Crystal record: CaC12 (P6/mmm)

The starting structure is a calculated one, made by putting other elements into a structure from the Materials Project or the Crystallography Open Database and relaxing it with the learned potential PET-OMat.

How was it computed?
The geometry is from r2SCAN+D3(BJ) (VASP, 520 eV cutoff) under symmetry constraints.

Computing times, on virtual CPUs of a shared AMD EPYC server
Method | k-points | One run
r2SCAN+D3(BJ) (VASP) | 8×8×4 | not given
r2SCAN+D3(BJ) (GPAW) | 8×8×4 | 2.3 min on 8 CPUs
r2SCAN (GPAW) | 8×8×4 | 6.9 min on 2 CPUs
SCAN+rVV10 (VASP) | 8×8×4 | not given
HSE06+D3(BJ) (VASP) | 8×8×4 | not given
HSE12s (VASP) | 8×8×4 | not given
One run is the wall time to compute the 13-atom cell from scratch, at fixed geometry with those k-points, plus any analysis of its bands, orbitals and charges, which differs between methods. HSE06+D3(BJ) (VASP) takes its exact exchange from every second k-point along each axis.

The formation energy's elemental references include diamond-cubic C. The density of states is a broadened average over interpolated bands, and can be 20% or more from the value at the Fermi level itself. The k-mesh alone can make changes of about 3% in the density of states, so its trend here is hardly resolved.

Where are the atoms?
data_CaC12
_symmetry_space_group_name_H-M 'P6/mmm'
_symmetry_Int_Tables_number 191
_cell_length_a 4.291
_cell_length_b 4.291
_cell_length_c 7.664
_cell_angle_alpha 90
_cell_angle_beta 90
_cell_angle_gamma 120
loop_
_atom_site_label
_atom_site_fract_x
_atom_site_fract_y
_atom_site_fract_z
C1 0 0.333 0.2947
Ca1 0 0 0

What does the calculation predict?
Formation energy (eV/atom): r2SCAN+D3(BJ) gives −0.098
Volume per atom (Å³): r2SCAN+D3(BJ) gives 9.40
Density of states within 0.4 eV of E_F (states/eV per atom): r2SCAN+D3(BJ) gives 0.18

It has no band gap in r2SCAN+D3(BJ), and the states at the Fermi level are mainly C p and Ca d. It has none in HSE06+D3(BJ) or HSE12s either. Local-orbital vdW-DF-C09 in the program SIESTA disagrees on the formation energy, giving 0.070 eV/atom.